Relaxed structures: TaMo2C3

A uniaxial stress strained TaMo2C3 along [0001]. Positive strain is tensile. The atoms and the rest of the lattice relaxed, so that the only stress is the imposed one.

TaMo2C3 (P-6m2), -1.6% uniaxial strain along [0001], relaxed in PBE (VASP):
{"group": "P-6m2", "cell": {"a": 2.97, "c": 16.815}, "sites": [["C", "1c", "1/3", "2/3", 0], ["C", "1d", "1/3", "2/3", 0.5], ["C", "2h", "1/3", "2/3", 0.1639], ["C", "2h", "1/3", "2/3", 0.3265], ["Mo", "2g", 0, 0, 0.0824], ["Mo", "2g", 0, 0, 0.2471], ["Ta", "2g", 0, 0, 0.4152]]}

TaMo2C3 (P-6m2), -0.8% uniaxial strain along [0001], relaxed in PBE (VASP):
{"group": "P-6m2", "cell": {"a": 2.965, "c": 16.952}, "sites": [["C", "1c", "1/3", "2/3", 0], ["C", "1d", "1/3", "2/3", 0.5], ["C", "2h", "1/3", "2/3", 0.1639], ["C", "2h", "1/3", "2/3", 0.3264], ["Mo", "2g", 0, 0, 0.0824], ["Mo", "2g", 0, 0, 0.2472], ["Ta", "2g", 0, 0, 0.4153]]}

TaMo2C3 (P-6m2), +0.8% uniaxial strain along [0001], relaxed in PBE (VASP):
{"group": "P-6m2", "cell": {"a": 2.955, "c": 17.226}, "sites": [["C", "1c", "1/3", "2/3", 0], ["C", "1d", "1/3", "2/3", 0.5], ["C", "2h", "1/3", "2/3", 0.1638], ["C", "2h", "1/3", "2/3", 0.3262], ["Mo", "2g", 0, 0, 0.0824], ["Mo", "2g", 0, 0, 0.2472], ["Ta", "2g", 0, 0, 0.4154]]}

TaMo2C3 (P-6m2), +1.6% uniaxial strain along [0001], relaxed in PBE (VASP):
{"group": "P-6m2", "cell": {"a": 2.951, "c": 17.362}, "sites": [["C", "1c", "1/3", "2/3", 0], ["C", "1d", "1/3", "2/3", 0.5], ["C", "2h", "1/3", "2/3", 0.1637], ["C", "2h", "1/3", "2/3", 0.3261], ["Mo", "2g", 0, 0, 0.0824], ["Mo", "2g", 0, 0, 0.2472], ["Ta", "2g", 0, 0, 0.4155]]}

TaMo2C3 (P-6m2), +1.6% uniaxial strain along [0001], other dimensions held, relaxed in PBE (VASP):
{"group": "P-6m2", "cell": {"a": 2.96, "c": 17.362}, "sites": [["C", "1c", "1/3", "2/3", 0], ["C", "1d", "1/3", "2/3", 0.5], ["C", "2h", "1/3", "2/3", 0.1637], ["C", "2h", "1/3", "2/3", 0.3261], ["Mo", "2g", 0, 0, 0.0824], ["Mo", "2g", 0, 0, 0.2472], ["Ta", "2g", 0, 0, 0.4155]]}
